Relaxed structures: Ta2RuSi2

In Ta2RuSi2, one Ta atom in 12 (10-fold site) was replaced by Zr, Nb or W. All runs used one cell of 30 atoms, in which the atoms and the lattice relaxed.

Ta2RuSi2 (C2/m), relaxed in HSE06:
{"group": "C2/m", "cell": {"a": 9.778, "b": 3.832, "c": 9.053, "beta": 118.69}, "sites": [["Ru", "4i", 0.2222, 0.5, 0.87], ["Si", "4i", 0.0224, 0.5, 0.3815], ["Si", "4i", 0.1365, 0.5, 0.0736], ["Ta", "4i", 0.0134, 0, 0.183], ["Ta", "4i", 0.1886, 0, 0.5978]]}

Zr substituting for Ta (10-fold site) in Ta2RuSi2 (C2/m), 1 in 12, relaxed in r2SCAN:
30
Lattice="4.8986 5.7983 -0.0111 -4.8986 5.7983 0.0111 -4.3447 0 7.9876" pbc="T T T"
Si 1.022 1.939 0.583
Si 1.038 5.798 0.603
Si 1.022 9.657 0.583
Ru 2.167 3.849 1.038
Ru -2.723 5.798 1.019
Ru 2.167 7.747 1.038
Ta -0.658 3.851 1.459
Zr -5.593 5.798 1.489
Ta -0.658 7.745 1.459
Si -1.448 5.798 3.025
Si -1.447 1.971 3.09
Si -1.447 9.626 3.09
Ta -3.582 3.824 3.225
Ta 1.283 5.798 3.228
Ta -3.582 7.773 3.225
Ta -0.751 3.901 4.766
Ta -5.665 5.798 4.792
Ta -0.751 7.696 4.766
Si -2.927 5.798 4.907
Si -2.92 1.934 4.955
Si -2.92 9.662 4.955
Ta -3.674 3.88 6.522
Ta 1.218 5.798 6.513
Ta -3.674 7.716 6.522
Ru -1.612 5.798 6.903
Ru -6.502 3.867 6.95
Ru -6.502 7.73 6.95
Si -5.356 1.938 7.379
Si -5.341 5.798 7.401
Si -5.356 9.659 7.379

Zr substituting for Ta (10-fold site) in Ta2RuSi2 (C2/m), 1 in 12, relaxed in PBEsol:
30
Lattice="4.8716 5.8 -0.0032 -4.8716 5.8 0.0032 -4.308 0 7.9445" pbc="T T T"
Si 1.015 1.937 0.59
Si 1.032 5.8 0.611
Si 1.015 9.663 0.59
Ru 2.155 3.85 1.039
Ru -2.705 5.8 1.013
Ru 2.155 7.75 1.039
Ta -0.655 3.852 1.449
Ta -0.655 7.748 1.449
Zr -5.563 5.8 1.471
Si -1.422 5.8 3.01
Si -1.419 1.969 3.072
Si -1.419 9.631 3.072
Ta -3.548 3.826 3.205
Ta 1.289 5.8 3.218
Ta -3.548 7.774 3.205
Ta -0.748 3.902 4.741
Ta -0.748 7.698 4.741
Ta -5.634 5.8 4.759
Si -2.908 1.933 4.926
Si -2.918 5.8 4.881
Si -2.908 9.666 4.926
Ta -3.64 3.878 6.489
Ta 1.225 5.8 6.487
Ta -3.64 7.722 6.489
Ru -6.453 3.867 6.906
Ru -1.595 5.8 6.867
Ru -6.453 7.733 6.906
Si -5.314 1.935 7.332
Si -5.314 9.665 7.332
Si -5.298 5.8 7.35

Zr substituting for Ta (10-fold site) in Ta2RuSi2 (C2/m), 1 in 12, relaxed in HSE06:
30
Lattice="4.8813 5.7996 -0.0138 -4.8813 5.7996 0.0138 -4.3339 0 7.9682" pbc="T T T"
Si 1.026 1.941 0.587
Si 1.04 5.8 0.602
Si 1.026 9.659 0.587
Ru 2.155 3.852 1.026
Ru -2.721 5.8 1.011
Ru 2.155 7.747 1.026
Ta -0.665 3.849 1.456
Zr -5.58 5.8 1.484
Ta -0.665 7.75 1.456
Si -1.446 5.8 3.009
Si -1.447 1.966 3.074
Si -1.447 9.633 3.074
Ta -3.574 3.828 3.221
Ta 1.274 5.8 3.219
Ta -3.574 7.771 3.221
Ta -0.749 3.899 4.751
Ta -5.64 5.8 4.776
Ta -0.749 7.7 4.751
Si -2.91 5.8 4.902
Si -2.909 1.936 4.95
Si -2.909 9.664 4.95
Ta -3.658 3.885 6.507
Ta 1.218 5.8 6.497
Ta -3.658 7.715 6.507
Ru -6.481 3.867 6.943
Ru -1.604 5.8 6.893
Ru -6.481 7.733 6.943
Si -5.349 1.938 7.36
Si -5.337 5.8 7.379
Si -5.349 9.661 7.36

Nb substituting for Ta (10-fold site) in Ta2RuSi2 (C2/m), 1 in 12, relaxed in r2SCAN:
30
Lattice="4.9065 5.75 -0.0024 -4.9065 5.75 0.0024 -4.3374 0 7.9657" pbc="T T T"
Si 1.013 1.906 0.584
Si 1.014 5.75 0.589
Si 1.013 9.594 0.584
Ru 2.159 3.827 1.039
Ru -2.722 5.75 1.048
Ru 2.159 7.673 1.039
Ta -0.659 3.823 1.458
Nb -5.56 5.75 1.46
Ta -0.659 7.677 1.458
Si -1.434 1.911 3.045
Si -1.426 5.75 3.045
Si -1.434 9.589 3.045
Ta -3.588 3.828 3.206
Ta 1.311 5.75 3.204
Ta -3.588 7.672 3.206
Ta -0.747 3.832 4.76
Ta -5.649 5.75 4.767
Ta -0.747 7.668 4.76
Si -2.907 1.915 4.922
Si -2.91 5.75 4.916
Si -2.907 9.585 4.922
Ta -3.681 3.832 6.509
Ta 1.226 5.75 6.505
Ta -3.681 7.668 6.509
Ru -6.502 3.833 6.923
Ru -1.608 5.75 6.915
Ru -6.502 7.667 6.923
Si -5.352 1.912 7.381
Si -5.346 5.75 7.382
Si -5.352 9.588 7.381

Nb substituting for Ta (10-fold site) in Ta2RuSi2 (C2/m), 1 in 12, relaxed in PBEsol:
30
Lattice="4.8759 5.759 0.0055 -4.8759 5.759 -0.0055 -4.2977 0 7.922" pbc="T T T"
Si 1.006 1.909 0.594
Si 1.007 5.759 0.599
Si 1.006 9.609 0.594
Ru 2.147 3.833 1.039
Ru -2.703 5.759 1.041
Ru 2.147 7.685 1.039
Ta -0.657 3.829 1.448
Nb -5.526 5.759 1.44
Ta -0.657 7.689 1.448
Si -1.407 1.912 3.028
Si -1.398 5.759 3.029
Si -1.407 9.606 3.028
Ta -3.553 3.836 3.189
Ta 1.319 5.759 3.194
Ta -3.553 7.682 3.189
Ta -0.743 3.837 4.734
Ta -5.614 5.759 4.733
Ta -0.743 7.681 4.734
Si -2.894 1.919 4.893
Si -2.896 5.759 4.889
Si -2.894 9.599 4.893
Ta -3.643 3.838 6.475
Ta 1.234 5.759 6.48
Ta -3.643 7.68 6.475
Ru -6.451 3.839 6.879
Ru -1.587 5.759 6.88
Ru -6.451 7.679 6.879
Si -5.306 1.915 7.328
Si -5.3 5.759 7.329
Si -5.306 9.603 7.328

Nb substituting for Ta (10-fold site) in Ta2RuSi2 (C2/m), 1 in 12, relaxed in HSE06:
30
Lattice="4.893 5.744 -0.0065 -4.893 5.744 0.0065 -4.3322 0 7.9501" pbc="T T T"
Si 1.017 1.902 0.582
Si 1.017 5.744 0.586
Si 1.017 9.586 0.582
Ru 2.144 3.823 1.027
Ru -2.72 5.744 1.042
Ru 2.144 7.665 1.027
Ta -0.663 3.819 1.457
Nb -5.55 5.744 1.459
Ta -0.663 7.669 1.457
Si -1.436 1.904 3.029
Si -1.428 5.744 3.032
Si -1.436 9.584 3.029
Ta -3.584 3.827 3.201
Ta 1.302 5.744 3.194
Ta -3.584 7.661 3.201
Ta -0.746 3.825 4.75
Ta -5.631 5.744 4.76
Ta -0.746 7.663 4.75
Si -2.899 1.913 4.919
Si -2.901 5.744 4.915
Si -2.899 9.575 4.919
Ta -3.672 3.827 6.495
Ta 1.223 5.744 6.488
Ta -3.672 7.661 6.495
Ru -6.482 3.828 6.919
Ru -1.605 5.744 6.907
Ru -6.482 7.661 6.919
Si -5.351 1.907 7.37
Si -5.346 5.744 7.37
Si -5.351 9.581 7.37

W substituting for Ta (10-fold site) in Ta2RuSi2 (C2/m), 1 in 12, relaxed in r2SCAN:
30
Lattice="4.9065 5.7287 0.0042 -4.9065 5.7287 -0.0042 -4.3268 0 7.9429" pbc="T T T"
Si 1.006 1.893 0.59
Si 0.997 5.729 0.582
Si 1.006 9.564 0.59
Ru 2.162 3.819 1.043
Ru 2.162 7.639 1.043
Ru -2.724 5.729 1.061
W -5.524 5.729 1.443
Ta -0.659 3.828 1.454
Ta -0.659 7.629 1.454
Si -1.417 1.878 3.01
Si -1.417 9.58 3.01
Si -1.412 5.729 3.058
Ta -3.59 3.849 3.201
Ta 1.33 5.729 3.181
Ta -3.59 7.609 3.201
Ta -0.744 3.795 4.744
Ta -5.626 5.729 4.737
Ta -0.744 7.663 4.744
Si -2.898 1.901 4.892
Si -2.891 5.729 4.922
Si -2.898 9.557 4.892
Ta -3.678 3.805 6.496
Ta 1.222 5.729 6.502
Ta -3.678 7.652 6.496
Ru -6.5 3.818 6.895
Ru -1.6 5.729 6.924
Ru -6.5 7.64 6.895
Si -5.345 1.904 7.365
Si -5.347 5.729 7.356
Si -5.345 9.553 7.365

W substituting for Ta (10-fold site) in Ta2RuSi2 (C2/m), 1 in 12, relaxed in PBEsol:
30
Lattice="4.873 5.7437 0.0121 -4.873 5.7437 -0.0121 -4.2845 0 7.8995" pbc="T T T"
Si 0.997 1.9 0.601
Si 0.991 5.744 0.592
Si 0.997 9.587 0.601
Ru 2.151 3.829 1.043
Ru 2.151 7.658 1.043
Ru -2.706 5.744 1.052
Ta -0.658 3.84 1.443
W -5.491 5.744 1.428
Ta -0.658 7.648 1.443
Si -1.389 1.885 2.994
Si -1.384 5.744 3.042
Si -1.389 9.602 2.994
Ta -3.553 3.861 3.185
Ta 1.339 5.744 3.171
Ta -3.553 7.627 3.185
Ta -0.741 3.804 4.717
Ta -5.591 5.744 4.702
Ta -0.741 7.683 4.717
Si -2.885 1.909 4.864
Si -2.874 5.744 4.895
Si -2.885 9.579 4.864
Ta -3.637 3.818 6.463
Ta 1.231 5.744 6.476
Ta -3.637 7.669 6.463
Ru -6.447 3.829 6.852
Ru -1.574 5.744 6.891
Ru -6.447 7.658 6.852
Si -5.295 1.913 7.31
Si -5.298 5.744 7.302
Si -5.295 9.574 7.31

W substituting for Ta (10-fold site) in Ta2RuSi2 (C2/m), 1 in 12, relaxed in HSE06:
30
Lattice="4.8943 5.7204 -0.0015 -4.8943 5.7204 0.0015 -4.3253 0 7.9312" pbc="T T T"
Si 1.011 1.886 0.585
Si 1.001 5.72 0.579
Si 1.011 9.555 0.585
Ru 2.147 3.811 1.03
Ru 2.147 7.63 1.03
Ru -2.72 5.72 1.055
W -5.519 5.72 1.444
Ta -0.663 3.822 1.454
Ta -0.663 7.619 1.454
Si -1.422 1.873 2.997
Si -1.417 5.72 3.047
Si -1.422 9.568 2.997
Ta -3.585 3.847 3.196
Ta 1.319 5.72 3.17
Ta -3.585 7.593 3.196
Ta -0.748 3.791 4.736
Ta -5.612 5.72 4.736
Ta -0.748 7.65 4.736
Si -2.893 1.896 4.892
Si -2.885 5.72 4.922
Si -2.893 9.545 4.892
Ta -3.672 3.797 6.485
Ta 1.215 5.72 6.488
Ta -3.672 7.644 6.485
Ru -6.482 3.81 6.896
Ru -1.603 5.72 6.919
Ru -6.482 7.63 6.896
Si -5.349 5.72 7.349
Si -5.348 1.898 7.358
Si -5.348 9.543 7.358
